Crystal record: LaSc2BiO6 (R3)

The starting structure is that of BiFeO3 (R3c), with Fe replaced by Sc and half of the Bi replaced by La in one ordered arrangement.

Our DFT code relaxed the cell in PBEsol, with our DFT code's soft PAW datasets, plane waves to 420 eV, Gaussian smearing of 0.02 eV. That geometry also served for the hybrid HSE06 (VASP). A copy was also relaxed with the machine-learned potential MACE-MPA-0+D3(BJ).

Computing times, on virtual CPUs of a shared Intel Xeon (Granite Rapids) server
Method | k-points | One run
PBEsol (our DFT code) | 5×5×5 | 60 s on 1 CPU
r2SCAN+D3(BJ)-ATM (our DFT code) | 5×5×5 | 26 s on 1 CPU
HSE06 (VASP) | 3×3×3 | not given
MACE-MPA-0+D3(BJ) | n/a | under 1 s on 1 CPU
One run is the wall time to compute the 10-atom cell from scratch, at fixed geometry with those k-points, plus any analysis of its bands, orbitals and charges, which differs between methods.

The HSE06 k-mesh misses a band edge, which was reached by a step of 0.51 eV along the PBEsol bands. Spin-orbit coupling is left out of the properties listed below, though the crystal holds Bi.

The crystal is trigonal (R3). Its primitive cell in fractional coordinates:
a, b, c = 5.751, 5.751, 5.751 Å; α, β, γ = 59.58°, 59.58°, 59.58°
O 0.0519 0.8768 0.4419
O 0.8768 0.4419 0.0519
O 0.4419 0.0519 0.8768
O 0.5547 0.9297 0.3747
O 0.9297 0.3747 0.5547
O 0.3747 0.5547 0.9297
Sc 0.217 0.217 0.217
Sc 0.7224 0.7224 0.7224
La 0.9857 0.9857 0.9857
Bi 0.4991 0.4991 0.4991

At 0 K, PBEsol finds no imaginary vibration at the zone centre.

Property | PBEsol | HSE06 | MACE-MPA-0+D3(BJ)
Band gap (eV) | 2.98 | 4.21 | n/a
Formation energy (eV/atom) | −3.001 | n/a | −3.173
Volume per atom (Å³) | 13.32 | n/a | 13.72
Bulk modulus (GPa) | 126 | n/a | 114
Harmonic-mean electron mass (m_e) | 0.680 | n/a | n/a

In PBEsol the gap is direct; the valence edge is mainly O p. PBE in the program GPAW has no result, as it didn't converge within the allowed steps.